Relaxed structures: ZnI2O6

One point defect at a time was put into ZnI2O6: I vacancy (site 2 of 2); Li interstitial. The perfect cell has 27 atoms. Its lattice was held, and the atoms relaxed.

A neutral I vacancy (site 2 of 2) in ZnI2O6 (P3), 27-atom cell, spin-polarized, relaxed in PBE+D3(BJ) (Quantum ESPRESSO):
{"group": "R3", "cell": {"a": 9.706, "c": 14.185}, "sites": [["I", "3a", 0, 0, 0.3345], ["I", "3a", 0, 0, 0.6622], ["I", "9b", 0.0085, 0.358, 0.5084], ["O", "9b", 0.0799, 0.5086, 0.6028], ["O", "9b", 0.0867, 0.8895, 0.6026], ["O", "9b", 0.0873, 0.8932, 0.2711], ["O", "9b", 0.1834, 0.4029, 0.1235], ["O", "9b", 0.1936, 0.3963, 0.769], ["O", "9b", 0.2007, 0.4063, 0.4518], ["Zn", "9b", 0.0034, 0.6761, 0.1872]]}

A neutral Li interstitial in ZnI2O6 (P3), 27-atom cell, relaxed in PBE+D3(BJ) (Quantum ESPRESSO):
{"group": "R3", "cell": {"a": 9.706, "c": 14.185}, "sites": [["I", "9b", 0.0048, 0.6675, 0.8402], ["I", "9b", 0.0105, 0.3352, 0.6744], ["Li", "3a", 0, 0, 0.0487], ["O", "9b", 0.0563, 0.2116, 0.2726], ["O", "9b", 0.0604, 0.1992, 0.9445], ["O", "9b", 0.0768, 0.2178, 0.6032], ["O", "9b", 0.1819, 0.7312, 0.7659], ["O", "9b", 0.1903, 0.733, 0.4439], ["O", "9b", 0.1942, 0.724, 0.1109], ["Zn", "3a", 0, 0, 0.3317], ["Zn", "3a", 0, 0, 0.5408], ["Zn", "3a", 0, 0, 0.8451]]}
